Computed properties of Ga2Al2B3P7 (I-4m2)

This crystal was built from Ga2Al2B3As7 (I-4m2; itself made from AlAs by substitution) by replacing As by P.

Structure relaxed by r2SCAN in a DFT program. Also run on that structure: the hybrid HSE06.

Computing times, on virtual CPUs of a shared AMD EPYC server
Method | k-points | One run
r2SCAN | 7×7×7 | 2.1 min on 1 CPU
r2SCAN+D3(BJ)-ATM | 7×7×7 | 31 s on 1 CPU
HSE06 | 4×4×4 | 70 s on 2 CPUs
r2SCAN0+SOC | 4×4×4 | 6.5 min on 8 CPUs
One run is the wall time to compute the 14-atom cell from scratch, at fixed geometry with those k-points, plus any analysis of its bands, orbitals and charges, which differs between methods.

The formation energy's elemental references include orthorhombic P. For the thermal conductivity, force constants were fitted to randomly displaced supercells, with k-meshes of their own, for the phonons' Boltzmann equation with three-phonon, four-phonon and isotope scattering. The crystal is perfect, ordered and at its 0 K volume, and conduction and scattering by electrons are left out. With r2SCAN or PBEsol, half of about 90 measured crystals came within a fifth and nine in ten within a factor of 2, not counting the softest and most anharmonic, for which no value is given. A random alloy can conduct several times less than an ordered one, and tens of times less if its masses differ widely. A learned potential lacks long-range dipole forces, and is typically 10 to 25% from DFT.

Tetragonal, I-4m2 (No. 119), with a = 3.540 Å, c = 36.648 Å
B 2a (0, 0, 0), 4e (0, 0, 0.1391)
Al 4e (0, 0, 0.2902)
Ga 4e (0, 0, 0.4304)
P 4f (0, 1/2, 0.0294), 4f (1/2, 0, 0.1097), 4f (0, 1/2, 0.1688), 2d (1/2, 0, 1/4)

Band gap (eV): r2SCAN gives 0.99, HSE06 gives 1.42
Formation energy (eV/atom): r2SCAN gives −0.332
Volume per atom (Å³): r2SCAN gives 16.40
Mean lattice thermal conductivity at 300 K (W/(m K)): r2SCAN gives 46.7

In r2SCAN the gap is direct; the valence edge is mainly P p; the conduction edge is mainly B p and P s. r2SCAN0 typically makes a semiconductor's gap 0.7 eV too wide. The hybrid r2SCAN0+SOC in a DFT program disagrees on the band gap, giving 2.22 eV. PBEsol in a DFT program disagrees on the band gap, giving 0.59 eV.

At 0 K, r2SCAN finds no imaginary vibration at the zone centre.